Magnetic moments of V5MnO9F3 (Amm2)

The starting structure is that of V2O3F (Amm2), with the V on one of its sites replaced by Mn.

Method
VASP relaxed the atoms and the lattice in PBE+U, with PBE PAW potentials (O, F, V_pv, Mn_pv), a 520 eV cutoff, Gaussian smearing of 0.05 eV, U = 3.25 eV on V d, U = 3.9 eV on Mn d and 3×5×5 k-points along the computed cell's own vectors. r2SCAN was run once at that geometry, with no U, from the same starting spins. The spins are collinear and spin–orbit coupling is left out, so no moment has an orbital part. An atom's moment is the part within a sphere round it, so the atoms' moments needn't add up to the cell's. In a test, such moments on V to Ni lay typically 0.2 to 0.4 μB from measured ordered moments. In a test, a search of spin orders like the one below ended with antiparallel spins for three in four known antiferromagnets, and with parallel ones for seven in eight ferromagnets.

Computing times, on virtual CPUs of a shared Intel Xeon server
Method | k-points | Work | Runs | Total CPU time
PBE+U (VASP) | 3×5×5 | 1 cell of 18 atoms, relaxed | 7 | 2.3 h
r2SCAN (VASP) | 3×5×5 | 1 cell of 18 atoms, fixed geometry | 1 | 63 min
A total includes any relaxation, mostly from another method's geometry, and further runs for band edges, spin states, other properties or references, whose cells and meshes can differ.

The PBE+U formation energy is against the pure elements, each relaxed by the same method but with no U on V or Mn. It includes the fitted corrections of Wang et al. (2021) that the Materials Project uses: −0.687 eV for each O, −0.462 eV for each F, −1.700 eV for each V and −1.668 eV for each Mn. In a test on known compounds, such values lay typically 0.05 eV per atom from measured enthalpies, and over 0.18 in one case of ten. It doesn't show whether the crystal is stable against other compounds.

Structure
The crystal is orthorhombic, Amm2 (No. 38), with a = 9.188 Å, b = 6.327 Å, c = 7.049 Å. These and the sites are of the conventional cell, and the computed one has 18 atoms.

Element | Site | Position | Spin moment in PBE+U (μB) | Spin moment in r2SCAN (μB)
O | 4c | 0.1654, 0, 0.7997 | −0.09 | −0.10
O | 8f | 0.3168, 0.2079, 0.4956 | −0.09 | −0.09
O | 4d | 0, 0.3087, 0.0028 | −0.06 | −0.07
O | 2b | 1/2, 0, 0.1693 | −0.04 | −0.02
F | 2b | 1/2, 0, 0.8089 | 0.01 | 0.02
F | 4c | 0.1665, 0, 0.1871 | 0.00 | 0.01
V | 4c | 0.3363, 0, 0.0031 | 1.29 | 1.36
V | 2a | 0, 0, 0.9895 | 1.87 | 1.76
V | 4c | 0.1634, 0, 0.5494 | 1.13 | 1.15
Mn | 2b | 1/2, 0, 0.4657 | 4.52 | 4.35

Results
Net spin moment of the 18-atom cell: PBE+U gives 11.00 μB, r2SCAN gives 11.00 μB
Formation energy: PBE+U gives −2.589 eV/atom
Volume: PBE+U gives 11.38 Å³ per atom

In PBE+U the state given has parallel spins, and a gap at the computed k-points. Its spins started with sizes of 3 μB on V and 5 μB on Mn. The crystal was first relaxed from a start with parallel spins, and two other patterns of signs were then tried at that geometry. The first state is the one given. The nearest other had antiparallel spins that don't cancel, with a net moment of 3.00 μB for this cell, and lay 32 meV per atom of Mn or V above it. An order that wasn't tried may lie lower. The relaxation kept the symmetry of the atoms and their starting spins. Any distortions of under 0.02 Å were then averaged out.